Crystal record: NaBaZnBi (F-43m)

NaBaZnBi was built from NaBaHgBi (F-43m) by replacing Hg by Zn.

Method
Structure relaxed by HSE06 in the program VASP. Also run on that structure: TASK (GPAW). Relaxed separately: r2SCAN (VASP) and the machine-learned potential MACE-MPA-0.

Computing times, on virtual CPUs of a shared Intel Xeon server
Method | k-points | One run
HSE06 (VASP) | 4×4×4 | not given
r2SCAN (VASP) | 7×7×7 | not given
TASK (GPAW) | 7×7×7 | 1.8 min on 2 CPUs
LAK (VASP) | 7×7×7 | not given
B3LYP (VASP) | 3×3×3 | not given
MACE-MPA-0 | n/a | under 1 s on 1 CPU
One run is the wall time to compute the 4-atom cell from scratch, at fixed geometry with those k-points, plus any analysis of its bands, orbitals and charges, which differs between methods. Semilocal runs correct the energies, forces and stresses of HSE06 (VASP) and B3LYP (VASP) for a coarse k-mesh, and a single run's time leaves them out.

Spin-orbit coupling is left out of the properties listed below, though the crystal holds Bi. TASK is a meta-GGA for band gaps, whose exchange depends strongly on the kinetic energy density, with LDA correlation.

Structure
data_NaBaZnBi
_symmetry_space_group_name_H-M 'F-43m'
_symmetry_Int_Tables_number 216
_cell_length_a 8.078
_cell_length_b 8.078
_cell_length_c 8.078
_cell_angle_alpha 90
_cell_angle_beta 90
_cell_angle_gamma 90
loop_
_atom_site_label
_atom_site_fract_x
_atom_site_fract_y
_atom_site_fract_z
Na1 0 0 0
Ba1 0 0 0.5
Zn1 0.25 0.25 0.25
Bi1 0.25 0.25 0.75

Stability
At 0 K, PBEsol in the program GPAW finds no imaginary vibration at the zone centre.

Properties
Property | Method and value
Band gap (eV) | HSE06 gives 0.91, r2SCAN gives 0.76, TASK gives 1.07
Formation energy (eV/atom) | HSE06 gives −0.497, r2SCAN gives −0.509, MACE-MPA-0 gives −0.416
Volume per atom (Å³) | HSE06 gives 32.95, r2SCAN gives 32.64, MACE-MPA-0 gives 33.15
Bulk modulus (GPa) | MACE-MPA-0 gives 22
Harmonic-mean electron mass (m_e) | r2SCAN gives 0.192, TASK gives 0.207
Harmonic-mean hole mass (m_e) | TASK gives 0.40
Shear modulus (GPa) | MACE-MPA-0 gives 8
Debye temperature from elasticity (K) | MACE-MPA-0 gives 124
Highest TO phonon at Γ (cm⁻¹) | MACE-MPA-0 gives 115

In HSE06 the valence edge is mainly Bi p and Zn s. Local-orbital PBEsol in the program SIESTA disagrees on the band gap, giving 0.48 eV.